Hexagonal Mg4IrPtAl2 from first principles

The starting structure is a calculated one from the Open Quantum Materials Database.

How was it computed?
Our DFT code relaxed the cell in r2SCAN, with our DFT code's soft PAW datasets, plane waves to 500 eV, Gaussian smearing of 0.1 eV. A copy was also relaxed with PBEsol (our DFT code) and the machine-learned potential PET-OMat-S.

Computing times, on virtual CPUs of a shared AMD EPYC server
Method | k-points | One run
r2SCAN (our DFT code) | 10×10×4 | 68 s on 1 CPU
PBEsol (our DFT code) | 10×10×4 | 30 s on 1 CPU
r2SCAN+SOC (our DFT code) | 10×10×4 | 2.4 min on 1 CPU
SCAN+rVV10 (VASP) | 10×10×4 | not given
HSE06 (our DFT code) | 8×8×3 | 67 s on 4 CPUs
PET-OMat-S | n/a | under 1 s on 1 CPU
One run is the wall time to compute the 8-atom cell from scratch, at fixed geometry with those k-points, plus any analysis of its bands, orbitals and charges, which differs between methods.

The density of states is a broadened average over interpolated bands, and can be 20% or more from the value at the Fermi level itself.

Where are the atoms?
data_Mg4IrPtAl2
_symmetry_space_group_name_H-M 'P-6m2'
_symmetry_Int_Tables_number 187
_cell_length_a 4.325
_cell_length_b 4.325
_cell_length_c 8.686
_cell_angle_alpha 90
_cell_angle_beta 90
_cell_angle_gamma 120
loop_
_atom_site_label
_atom_site_fract_x
_atom_site_fract_y
_atom_site_fract_z
Mg1 0.6667 0.3333 0.328
Mg2 0 0 0.1669
Al1 0.3333 0.6667 0
Al2 0.3333 0.6667 0.5
Ir1 0.6667 0.3333 0
Pt1 0 0 0.5

What is known of its stability?
At 0 K, PET-OMat-S finds no imaginary vibration in a supercell of 32 atoms.

What does the calculation predict?
Property | Method and value
Formation energy (eV/atom) | r2SCAN gives −0.661, PBEsol gives −0.585, PET-OMat-S gives −0.619
Volume per atom (Å³) | r2SCAN gives 17.59, PBEsol gives 17.47, PET-OMat-S gives 17.87
Bulk modulus (GPa) | PBEsol gives 98, PET-OMat-S gives 91
Density of states at E_F (states/eV per atom) | r2SCAN gives 0.42, PBEsol gives 0.43
Shear modulus (GPa) | PBEsol gives 47, PET-OMat-S gives 47

It has no band gap in r2SCAN. It has none in HSE06 either. Local-orbital PBEsol in the program CP2K has no result, as its relaxation didn't settle in 14 steps.